Relaxed structures: Na2Sb2TeSe3

Biaxial strain was applied to Na2Sb2TeSe3 in the (001) plane. Positive strain is tensile. Indices refer to the conventional cell of the ordered crystal (Pm). The atoms and the rest of the lattice relaxed, so that the only stress is the imposed one.

Na2Sb2TeSe3 (Pm), relaxed in PBE+D3(BJ) (SIESTA):
{"group": "Pm", "cell": {"a": 7.246, "b": 4.19, "c": 7.453, "beta": 108.87}, "sites": [["Na", "1a", 0.0246, 0, 0.0193], ["Na", "1b", 0.4833, 0.5, 0.0032], ["Sb", "1a", 0.4963, 0, 0.494], ["Sb", "1b", 0.9976, 0.5, 0.4888], ["Se", "1a", 0.2422, 0, 0.7263], ["Se", "1a", 0.7517, 0, 0.2564], ["Se", "1b", 0.2538, 0.5, 0.2588], ["Te", "1b", 0.7506, 0.5, 0.7532]]}

Na2Sb2TeSe3 (Pm), -1% biaxial strain in the (001) plane, relaxed in PBEsol (VASP):
{"group": "Pm", "cell": {"a": 7.122, "b": 4.118, "c": 7.584, "beta": 108.27}, "sites": [["Na", "1a", 0.0204, 0, 0.0201], ["Na", "1b", 0.4867, 0.5, 0.0049], ["Sb", "1a", 0.4943, 0, 0.4925], ["Sb", "1b", 0.9993, 0.5, 0.489], ["Se", "1a", 0.2405, 0, 0.7188], ["Se", "1a", 0.7548, 0, 0.2659], ["Se", "1b", 0.2559, 0.5, 0.2648], ["Te", "1b", 0.7481, 0.5, 0.7441]]}

Na2Sb2TeSe3 (Pm), -1% biaxial strain in the (001) plane, relaxed in PBE+D3(BJ) (SIESTA):
{"group": "Pm", "cell": {"a": 7.174, "b": 4.147, "c": 7.516, "beta": 108.53}, "sites": [["Na", "1a", 0.0239, 0, 0.0192], ["Na", "1b", 0.4837, 0.5, 0.0031], ["Sb", "1a", 0.4962, 0, 0.494], ["Sb", "1b", 0.9978, 0.5, 0.489], ["Se", "1a", 0.2422, 0, 0.7267], ["Se", "1a", 0.7514, 0, 0.2566], ["Se", "1b", 0.2539, 0.5, 0.2585], ["Te", "1b", 0.7509, 0.5, 0.7528]]}

Na2Sb2TeSe3 (Pm), -2% biaxial strain in the (001) plane, relaxed in PBEsol (VASP):
{"group": "Pm", "cell": {"a": 7.05, "b": 4.076, "c": 7.641, "beta": 107.95}, "sites": [["Na", "1a", 0.0201, 0, 0.0202], ["Na", "1b", 0.4868, 0.5, 0.0047], ["Sb", "1a", 0.4946, 0, 0.4929], ["Sb", "1b", 0.9992, 0.5, 0.4889], ["Se", "1a", 0.2404, 0, 0.719], ["Se", "1a", 0.7544, 0, 0.2653], ["Se", "1b", 0.2559, 0.5, 0.2646], ["Te", "1b", 0.7486, 0.5, 0.7444]]}

Na2Sb2TeSe3 (Pm), -2% biaxial strain in the (001) plane, relaxed in PBE+D3(BJ) (SIESTA):
{"group": "Pm", "cell": {"a": 7.101, "b": 4.105, "c": 7.574, "beta": 108.2}, "sites": [["Na", "1a", 0.0235, 0, 0.0195], ["Na", "1b", 0.4838, 0.5, 0.0026], ["Sb", "1a", 0.4964, 0, 0.4942], ["Sb", "1b", 0.9977, 0.5, 0.4891], ["Se", "1a", 0.2419, 0, 0.727], ["Se", "1a", 0.751, 0, 0.2563], ["Se", "1b", 0.2542, 0.5, 0.2583], ["Te", "1b", 0.7516, 0.5, 0.7529]]}

Na2Sb2TeSe3 (Pm), -3% biaxial strain in the (001) plane, relaxed in PBEsol (VASP):
{"group": "Pm", "cell": {"a": 6.978, "b": 4.035, "c": 7.699, "beta": 107.64}, "sites": [["Na", "1a", 0.0198, 0, 0.0202], ["Na", "1b", 0.4868, 0.5, 0.0045], ["Sb", "1a", 0.4949, 0, 0.4929], ["Sb", "1b", 0.9992, 0.5, 0.4892], ["Se", "1a", 0.2403, 0, 0.7194], ["Se", "1a", 0.754, 0, 0.2649], ["Se", "1b", 0.256, 0.5, 0.2642], ["Te", "1b", 0.749, 0.5, 0.7446]]}

Na2Sb2TeSe3 (Pm), -3% biaxial strain in the (001) plane, relaxed in PBE+D3(BJ) (SIESTA):
{"group": "Pm", "cell": {"a": 7.029, "b": 4.063, "c": 7.633, "beta": 107.87}, "sites": [["Na", "1a", 0.023, 0, 0.0195], ["Na", "1b", 0.4839, 0.5, 0.0027], ["Sb", "1a", 0.4966, 0, 0.4942], ["Sb", "1b", 0.9977, 0.5, 0.4894], ["Se", "1a", 0.2421, 0, 0.7271], ["Se", "1a", 0.751, 0, 0.2561], ["Se", "1b", 0.2541, 0.5, 0.2582], ["Te", "1b", 0.7517, 0.5, 0.7529]]}

Na2Sb2TeSe3 (Pm), -3% biaxial strain in the (001) plane, other dimensions held, relaxed in PBEsol (VASP):
{"group": "Pm", "cell": {"a": 6.978, "b": 4.035, "c": 7.503, "beta": 108.07}, "sites": [["Na", "1a", 0.0228, 0, 0.019], ["Na", "1b", 0.4843, 0.5, 0.0036], ["Sb", "1a", 0.4956, 0, 0.4929], ["Sb", "1b", 0.9983, 0.5, 0.4892], ["Se", "1a", 0.2413, 0, 0.7236], ["Se", "1a", 0.7524, 0, 0.26], ["Se", "1b", 0.2549, 0.5, 0.2618], ["Te", "1b", 0.7502, 0.5, 0.7499]]}

Na2Sb2TeSe3 (Pm), -3% biaxial strain in the (001) plane, other dimensions held, relaxed in PBE+D3(BJ) (SIESTA):
{"group": "Pm", "cell": {"a": 7.029, "b": 4.063, "c": 7.43, "beta": 108.33}, "sites": [["Na", "1a", 0.0252, 0, 0.0181], ["Na", "1b", 0.4825, 0.5, 0.0026], ["Sb", "1a", 0.497, 0, 0.4942], ["Sb", "1b", 0.9969, 0.5, 0.4893], ["Se", "1a", 0.2434, 0, 0.7312], ["Se", "1a", 0.7495, 0, 0.2511], ["Se", "1b", 0.2527, 0.5, 0.2555], ["Te", "1b", 0.7528, 0.5, 0.7581]]}
